Computed properties of Ni3PdAu3In2 (Cm)

This crystal was built from Pd4Au3In2 (C2/m) by replacing 75% of the Pd by Ni in an ordered pattern.

We optimised the atoms and lattice with plane-wave r2SCAN, keeping the symmetry. For comparison we relaxed it with the hybrid HSE06, the machine-learned potential MACE-MPA-0 and the hybrid HSEsol.

Computing times, on virtual CPUs of a shared AMD EPYC server
Method | k-points | One run
r2SCAN | 8×8×4 | 2.4 min on 1 CPU
r2SCAN (second run) | 8×8×4 | 81 s on 1 CPU
HSE06 | 8×8×4 | 82 s on 8 CPUs
HSEsol | 8×8×4 | 79 s on 8 CPUs
MACE-MPA-0 | n/a | under 1 s on 1 CPU
One run is the wall time to compute the 9-atom cell from scratch, at fixed geometry with those k-points, plus any analysis of its bands, orbitals and charges, which differs between methods.

The properties listed below are for a state with no moment on Ni. HSE06 tends to make a metal's bands too wide and its moments too large, so a GGA is often nearer to measurement. HSEsol tends to make a metal's bands too wide and its moments too large, so a GGA is often nearer to measurement. HSEsol is HSE06's screened hybrid on PBEsol in place of PBE. The density of states is a broadened average over interpolated bands, and can be 20% or more from the value at the Fermi level itself.

The crystal is monoclinic (Cm). Its primitive cell in extended XYZ format, in Å:
9
Lattice="4.1966 -2.0239 -0.0482 4.1966 2.0239 -0.0482 -1.7134 0 8.1679" pbc="T T T"
Ni -0.552 0 2.755
Ni 7.248 0 5.349
Ni 4.046 0 7.18
Pd 2.641 0 0.873
In 1.423 0 6.338
In 5.239 0 1.742
Au -1.675 0 8.068
Au 2.063 0 3.587
Au 4.571 0 4.562

Property | r2SCAN | HSE06 | MACE-MPA-0 | HSEsol
Formation energy (eV/atom) | −0.108 | −0.147 | −0.107 | n/a
Volume per atom (Å³) | 15.38 | 15.42 | 15.81 | 14.90
Bulk modulus (GPa) | 157 | n/a | 128 | n/a
Density of states within 0.4 eV of E_F (states/eV per atom) | 0.62 | 0.34 | n/a | 0.33
Shear modulus (GPa) | 30 | n/a | 32 | n/a
Debye temperature from elasticity (K) | 203 | n/a | 210 | n/a

It has no band gap in r2SCAN. It has none in HSE06 or HSEsol either.

At 0 K, PBEsol in a DFT program finds no imaginary vibration at the zone centre. Its r2SCAN energy of mixing from Pd4Au3In2 and Ni4Au3In2 in the C2/m structure is +19 meV/atom.